Crystal record: Cd8Cu (C2/m)

This crystal was derived from Ag8Cu (C2/m) by replacing Ag by Cd.

How was it computed?
We optimised the atoms and lattice with plane-wave PBEsol in VASP, keeping the symmetry. For comparison we relaxed it with the machine-learned potential PET-OMat-S.

Computing times, on virtual CPUs of a shared AMD EPYC server
Method | k-points | One run
PBEsol (VASP) | 11×11×3 | not given
r2SCAN (GPAW) | 11×11×3 | 20 min on 8 CPUs
MS-B86bl (VASP) | 11×11×3 | not given
PET-OMat-S | n/a | under 1 s on 1 CPU
One run is the wall time to compute the 9-atom cell from scratch, at fixed geometry with those k-points, plus any analysis of its bands, orbitals and charges, which differs between methods.

The cell's proportions changed by 27% as it relaxed. The density of states is a broadened average over interpolated bands, and can be 20% or more from the value at the Fermi level itself.

Where are the atoms?
The crystal is monoclinic (C2/m). Its primitive cell in JSON:
{"lattice_angstrom": [[2.4143, -1.4956, 5.3167], [2.4143, 1.4956, 5.3167], [-11.9703, 0.0, -1.2645]], "species": ["Cu", "Cd", "Cd", "Cd", "Cd", "Cd", "Cd", "Cd", "Cd"], "fractional": [[0.0, 0.0, 0.0], [0.1124, 0.1124, 0.4331], [0.8876, 0.8876, 0.5669], [0.2752, 0.2752, 0.9069], [0.7248, 0.7248, 0.0931], [0.335, 0.335, 0.3359], [0.665, 0.665, 0.6641], [0.4854, 0.4854, 0.8075], [0.5146, 0.5146, 0.1925]]}

What does the calculation predict?
Formation energy (eV/atom): PBEsol gives 0.033, PET-OMat-S gives 0.019
Volume per atom (Å³): PBEsol gives 20.14, PET-OMat-S gives 21.71
Bulk modulus (GPa): PET-OMat-S gives 41
Density of states at E_F (states/eV per atom): PBEsol gives 0.28

It has no band gap in PBEsol, and the states at the Fermi level are mainly Cd p and Cd s.

What is known of its stability?
At 0 K, PET-OMat-S finds no imaginary vibration in a supercell of 36 atoms. In PBEsol it is unstable against its elements.